Relaxed structures: BaTiO3

Biaxial strain was applied to BaTiO3 in the (001) plane. Positive strain is tensile. Indices refer to the conventional cell of the ordered crystal (Pm-3m). The atoms and the rest of the lattice relaxed, so that the only stress is the imposed one.

BaTiO3 (Pm-3m), -0.8% biaxial strain in the (001) plane, relaxed in r2SCAN (our DFT code):
{"group": "P4/mmm", "cell": {"a": 3.962, "c": 4.018}, "sites": [["Ba", "1d", 0.5, 0.5, 0.5], ["O", "1b", 0, 0, 0.5], ["O", "2f", 0, 0.5, 0], ["Ti", "1a", 0, 0, 0]]}

BaTiO3 (Pm-3m), -0.8% biaxial strain in the (001) plane, relaxed in PBEsol (GPAW):
{"group": "P4/mmm", "cell": {"a": 3.95, "c": 4.005}, "sites": [["Ba", "1d", 0.5, 0.5, 0.5], ["O", "1b", 0, 0, 0.5], ["O", "2f", 0, 0.5, 0], ["Ti", "1a", 0, 0, 0]]}

BaTiO3 (Pm-3m), -0.8% biaxial strain in the (001) plane, relaxed in PBE (VASP):
{"group": "P4/mmm", "cell": {"a": 3.988, "c": 4.044}, "sites": [["Ba", "1d", 0.5, 0.5, 0.5], ["O", "1b", 0, 0, 0.5], ["O", "2f", 0, 0.5, 0], ["Ti", "1a", 0, 0, 0]]}

BaTiO3 (Pm-3m), +0.8% biaxial strain in the (001) plane, relaxed in r2SCAN (our DFT code):
{"group": "P4/mmm", "cell": {"a": 4.026, "c": 3.972}, "sites": [["Ba", "1d", 0.5, 0.5, 0.5], ["O", "1b", 0, 0, 0.5], ["O", "2f", 0, 0.5, 0], ["Ti", "1a", 0, 0, 0]]}

BaTiO3 (Pm-3m), +0.8% biaxial strain in the (001) plane, relaxed in PBEsol (GPAW):
{"group": "P4/mmm", "cell": {"a": 4.014, "c": 3.96}, "sites": [["Ba", "1d", 0.5, 0.5, 0.5], ["O", "1b", 0, 0, 0.5], ["O", "2f", 0, 0.5, 0], ["Ti", "1a", 0, 0, 0]]}

BaTiO3 (Pm-3m), +0.8% biaxial strain in the (001) plane, relaxed in PBE (VASP):
{"group": "P4/mmm", "cell": {"a": 4.052, "c": 3.998}, "sites": [["Ba", "1d", 0.5, 0.5, 0.5], ["O", "1b", 0, 0, 0.5], ["O", "2f", 0, 0.5, 0], ["Ti", "1a", 0, 0, 0]]}

BaTiO3 (Pm-3m), +1.6% biaxial strain in the (001) plane, relaxed in r2SCAN (our DFT code):
{"group": "P4/mmm", "cell": {"a": 4.058, "c": 3.95}, "sites": [["Ba", "1d", 0.5, 0.5, 0.5], ["O", "1b", 0, 0, 0.5], ["O", "2f", 0, 0.5, 0], ["Ti", "1a", 0, 0, 0]]}

BaTiO3 (Pm-3m), +1.6% biaxial strain in the (001) plane, relaxed in PBEsol (GPAW):
{"group": "P4/mmm", "cell": {"a": 4.046, "c": 3.94}, "sites": [["Ba", "1d", 0.5, 0.5, 0.5], ["O", "1b", 0, 0, 0.5], ["O", "2f", 0, 0.5, 0], ["Ti", "1a", 0, 0, 0]]}

BaTiO3 (Pm-3m), +1.6% biaxial strain in the (001) plane, relaxed in PBE (VASP):
{"group": "P4/mmm", "cell": {"a": 4.085, "c": 3.976}, "sites": [["Ba", "1d", 0.5, 0.5, 0.5], ["O", "1b", 0, 0, 0.5], ["O", "2f", 0, 0.5, 0], ["Ti", "1a", 0, 0, 0]]}

BaTiO3 (Pm-3m), +1.6% biaxial strain in the (001) plane, other dimensions held, relaxed in r2SCAN (our DFT code):
{"group": "P4/mmm", "cell": {"a": 4.058, "c": 3.994}, "sites": [["Ba", "1d", 0.5, 0.5, 0.5], ["O", "1b", 0, 0, 0.5], ["O", "2f", 0, 0.5, 0], ["Ti", "1a", 0, 0, 0]]}

BaTiO3 (Pm-3m), +1.6% biaxial strain in the (001) plane, other dimensions held, relaxed in PBEsol (GPAW):
{"group": "P4/mmm", "cell": {"a": 4.046, "c": 3.982}, "sites": [["Ba", "1d", 0.5, 0.5, 0.5], ["O", "1b", 0, 0, 0.5], ["O", "2f", 0, 0.5, 0], ["Ti", "1a", 0, 0, 0]]}

BaTiO3 (Pm-3m), +1.6% biaxial strain in the (001) plane, other dimensions held, relaxed in PBE (VASP):
{"group": "P4/mmm", "cell": {"a": 4.085, "c": 4.02}, "sites": [["Ba", "1d", 0.5, 0.5, 0.5], ["O", "1b", 0, 0, 0.5], ["O", "2f", 0, 0.5, 0], ["Ti", "1a", 0, 0, 0]]}
